Relaxed structures: Ti2N

Hydrostatic pressure was applied to Ti2N. The atoms and the lattice relaxed at each pressure.

Ti2N (I41/amd), at 2.5 GPa, relaxed in PBEsol (VASP):
{"group": "I4_1/amd", "origin": 2, "cell": {"a": 4.093, "c": 8.725}, "sites": [["N", "4a", 0, 0.25, 0.875], ["Ti", "8e", 0, 0.25, 0.1072]]}

Ti2N (I41/amd), at 5 GPa, relaxed in PBEsol (VASP):
{"group": "I4_1/amd", "origin": 2, "cell": {"a": 4.08, "c": 8.676}, "sites": [["N", "4a", 0, 0.25, 0.875], ["Ti", "8e", 0, 0.25, 0.1079]]}

Ti2N (I41/amd), at 7.5 GPa, relaxed in PBEsol (VASP):
{"group": "I4_1/amd", "origin": 2, "cell": {"a": 4.067, "c": 8.63}, "sites": [["N", "4a", 0, 0.25, 0.875], ["Ti", "8e", 0, 0.25, 0.1085]]}
